Relaxed structures: VAgAl2

In VAgAl2, every Al atom was replaced by Si, Zn or Ga. Each began in the structure of VAgAl2, and the atoms and the lattice relaxed within its symmetry.

VAgAl2 (P4/mmm), relaxed in AM05 (VASP):
{"group": "P4/mmm", "cell": {"a": 2.752, "c": 7.874}, "sites": [["Ag", "1b", 0, 0, 0.5], ["Al", "2h", 0.5, 0.5, 0.2353], ["V", "1a", 0, 0, 0]]}

VAgAl2 (P4/mmm), relaxed in rMS-RPBEl (VASP):
{"group": "P4/mmm", "cell": {"a": 2.772, "c": 7.958}, "sites": [["Ag", "1b", 0, 0, 0.5], ["Al", "2h", 0.5, 0.5, 0.2363], ["V", "1a", 0, 0, 0]]}

VAgAl2 (P4/mmm), relaxed in HSE06 (our DFT code):
{"group": "P4/mmm", "cell": {"a": 2.75, "c": 8.033}, "sites": [["Ag", "1b", 0, 0, 0.5], ["Al", "2h", 0.5, 0.5, 0.2315], ["V", "1a", 0, 0, 0]]}

VAgAl2 (P4/mmm), relaxed in HISS+SOC (our DFT code):
{"group": "P4/mmm", "cell": {"a": 2.736, "c": 8.071}, "sites": [["Ag", "1b", 0, 0, 0.5], ["Al", "2h", 0.5, 0.5, 0.2325], ["V", "1a", 0, 0, 0]]}

VAgSi2 (P4/mmm), unstable to distortion according to a learned potential, relaxed in PBEsol (our DFT code):
{"group": "P4/mmm", "cell": {"a": 2.631, "c": 8.278}, "sites": [["Ag", "1b", 0, 0, 0.5], ["Si", "2h", 0.5, 0.5, 0.2197], ["V", "1a", 0, 0, 0]]}

VAgSi2 (P4/mmm), unstable to distortion according to a learned potential, relaxed in AM05 (VASP):
{"group": "P4/mmm", "cell": {"a": 2.625, "c": 8.246}, "sites": [["Ag", "1b", 0, 0, 0.5], ["Si", "2h", 0.5, 0.5, 0.2205], ["V", "1a", 0, 0, 0]]}

VAgSi2 (P4/mmm), unstable to distortion according to a learned potential, relaxed in r2SCAN+D3(BJ)-ATM (our DFT code):
{"group": "P4/mmm", "cell": {"a": 2.628, "c": 8.407}, "sites": [["Ag", "1b", 0, 0, 0.5], ["Si", "2h", 0.5, 0.5, 0.2168], ["V", "1a", 0, 0, 0]]}

VAgSi2 (P4/mmm), unstable to distortion according to a learned potential, relaxed in rMS-RPBEl (VASP):
{"group": "P4/mmm", "cell": {"a": 2.646, "c": 8.344}, "sites": [["Ag", "1b", 0, 0, 0.5], ["Si", "2h", 0.5, 0.5, 0.2201], ["V", "1a", 0, 0, 0]]}

VAgSi2 (P4/mmm), unstable to distortion according to a learned potential, relaxed in HSE06 (our DFT code):
{"group": "P4/mmm", "cell": {"a": 2.638, "c": 8.427}, "sites": [["Ag", "1b", 0, 0, 0.5], ["Si", "2h", 0.5, 0.5, 0.2159], ["V", "1a", 0, 0, 0]]}

VAgSi2 (P4/mmm), unstable to distortion according to a learned potential, relaxed in HISS+SOC (our DFT code):
{"group": "P4/mmm", "cell": {"a": 2.627, "c": 8.398}, "sites": [["Ag", "1b", 0, 0, 0.5], ["Si", "2h", 0.5, 0.5, 0.2155], ["V", "1a", 0, 0, 0]]}

VAgZn2 (P4/mmm), relaxed in PBEsol (our DFT code):
{"group": "P4/mmm", "cell": {"a": 2.707, "c": 7.73}, "sites": [["Ag", "1b", 0, 0, 0.5], ["V", "1a", 0, 0, 0], ["Zn", "2h", 0.5, 0.5, 0.2406]]}

VAgZn2 (P4/mmm), relaxed in AM05 (VASP):
{"group": "P4/mmm", "cell": {"a": 2.707, "c": 7.733}, "sites": [["Ag", "1b", 0, 0, 0.5], ["V", "1a", 0, 0, 0], ["Zn", "2h", 0.5, 0.5, 0.2409]]}

VAgZn2 (P4/mmm), relaxed in r2SCAN+D3(BJ)-ATM (our DFT code):
{"group": "P4/mmm", "cell": {"a": 2.718, "c": 7.753}, "sites": [["Ag", "1b", 0, 0, 0.5], ["V", "1a", 0, 0, 0], ["Zn", "2h", 0.5, 0.5, 0.2401]]}

VAgZn2 (P4/mmm), relaxed in rMS-RPBEl (VASP):
{"group": "P4/mmm", "cell": {"a": 2.738, "c": 7.821}, "sites": [["Ag", "1b", 0, 0, 0.5], ["V", "1a", 0, 0, 0], ["Zn", "2h", 0.5, 0.5, 0.2379]]}

VAgZn2 (P4/mmm), relaxed in HSE06 (our DFT code):
{"group": "P4/mmm", "cell": {"a": 2.735, "c": 7.897}, "sites": [["Ag", "1b", 0, 0, 0.5], ["V", "1a", 0, 0, 0], ["Zn", "2h", 0.5, 0.5, 0.2382]]}

VAgZn2 (P4/mmm), relaxed in HISS+SOC (our DFT code):
{"group": "P4/mmm", "cell": {"a": 2.739, "c": 7.863}, "sites": [["Ag", "1b", 0, 0, 0.5], ["V", "1a", 0, 0, 0], ["Zn", "2h", 0.5, 0.5, 0.2394]]}

VAgGa2 (P4/mmm), unstable to distortion according to a learned potential, relaxed in PBEsol (our DFT code):
{"group": "P4/mmm", "cell": {"a": 2.719, "c": 8.009}, "sites": [["Ag", "1b", 0, 0, 0.5], ["Ga", "2h", 0.5, 0.5, 0.231], ["V", "1a", 0, 0, 0]]}

VAgGa2 (P4/mmm), unstable to distortion according to a learned potential, relaxed in AM05 (VASP):
{"group": "P4/mmm", "cell": {"a": 2.717, "c": 7.996}, "sites": [["Ag", "1b", 0, 0, 0.5], ["Ga", "2h", 0.5, 0.5, 0.2312], ["V", "1a", 0, 0, 0]]}

VAgGa2 (P4/mmm), unstable to distortion according to a learned potential, relaxed in r2SCAN+D3(BJ)-ATM (our DFT code):
{"group": "P4/mmm", "cell": {"a": 2.713, "c": 8.102}, "sites": [["Ag", "1b", 0, 0, 0.5], ["Ga", "2h", 0.5, 0.5, 0.2305], ["V", "1a", 0, 0, 0]]}

VAgGa2 (P4/mmm), unstable to distortion according to a learned potential, relaxed in rMS-RPBEl (VASP):
{"group": "P4/mmm", "cell": {"a": 2.744, "c": 8.075}, "sites": [["Ag", "1b", 0, 0, 0.5], ["Ga", "2h", 0.5, 0.5, 0.2324], ["V", "1a", 0, 0, 0]]}

VAgGa2 (P4/mmm), unstable to distortion according to a learned potential, relaxed in HSE06 (our DFT code):
{"group": "P4/mmm", "cell": {"a": 2.721, "c": 8.194}, "sites": [["Ag", "1b", 0, 0, 0.5], ["Ga", "2h", 0.5, 0.5, 0.2293], ["V", "1a", 0, 0, 0]]}

VAgGa2 (P4/mmm), unstable to distortion according to a learned potential, relaxed in HISS+SOC (our DFT code):
{"group": "P4/mmm", "cell": {"a": 2.713, "c": 8.15}, "sites": [["Ag", "1b", 0, 0, 0.5], ["Ga", "2h", 0.5, 0.5, 0.2301], ["V", "1a", 0, 0, 0]]}

VAgZn2 (P4/mmm), held on the lattice of VAgAl2, relaxed in r2SCAN (our DFT code):
{"group": "P4/mmm", "cell": {"a": 2.755, "c": 7.976}, "sites": [["Ag", "1b", 0, 0, 0.5], ["V", "1a", 0, 0, 0], ["Zn", "2h", 0.5, 0.5, 0.2376]]}

VAgZn2 (P4/mmm), held on the lattice of VAgAl2, relaxed in PBEsol (our DFT code):
{"group": "P4/mmm", "cell": {"a": 2.752, "c": 7.888}, "sites": [["Ag", "1b", 0, 0, 0.5], ["V", "1a", 0, 0, 0], ["Zn", "2h", 0.5, 0.5, 0.239]]}

VAgZn2 (P4/mmm), held on the lattice of VAgAl2, relaxed in AM05 (VASP):
{"group": "P4/mmm", "cell": {"a": 2.752, "c": 7.874}, "sites": [["Ag", "1b", 0, 0, 0.5], ["V", "1a", 0, 0, 0], ["Zn", "2h", 0.5, 0.5, 0.2394]]}

VAgZn2 (P4/mmm), held on the lattice of VAgAl2, relaxed in r2SCAN+D3(BJ)-ATM (our DFT code):
{"group": "P4/mmm", "cell": {"a": 2.747, "c": 7.934}, "sites": [["Ag", "1b", 0, 0, 0.5], ["V", "1a", 0, 0, 0], ["Zn", "2h", 0.5, 0.5, 0.2382]]}

VAgZn2 (P4/mmm), held on the lattice of VAgAl2, relaxed in rMS-RPBEl (VASP):
{"group": "P4/mmm", "cell": {"a": 2.772, "c": 7.958}, "sites": [["Ag", "1b", 0, 0, 0.5], ["V", "1a", 0, 0, 0], ["Zn", "2h", 0.5, 0.5, 0.2384]]}

VAgZn2 (P4/mmm), held on the lattice of VAgAl2, relaxed in HSE06 (our DFT code):
{"group": "P4/mmm", "cell": {"a": 2.751, "c": 8.031}, "sites": [["Ag", "1b", 0, 0, 0.5], ["V", "1a", 0, 0, 0], ["Zn", "2h", 0.5, 0.5, 0.2366]]}

VAgZn2 (P4/mmm), held on the lattice of VAgAl2, relaxed in HISS+SOC (our DFT code):
{"group": "P4/mmm", "cell": {"a": 2.737, "c": 8.068}, "sites": [["Ag", "1b", 0, 0, 0.5], ["V", "1a", 0, 0, 0], ["Zn", "2h", 0.5, 0.5, 0.2378]]}
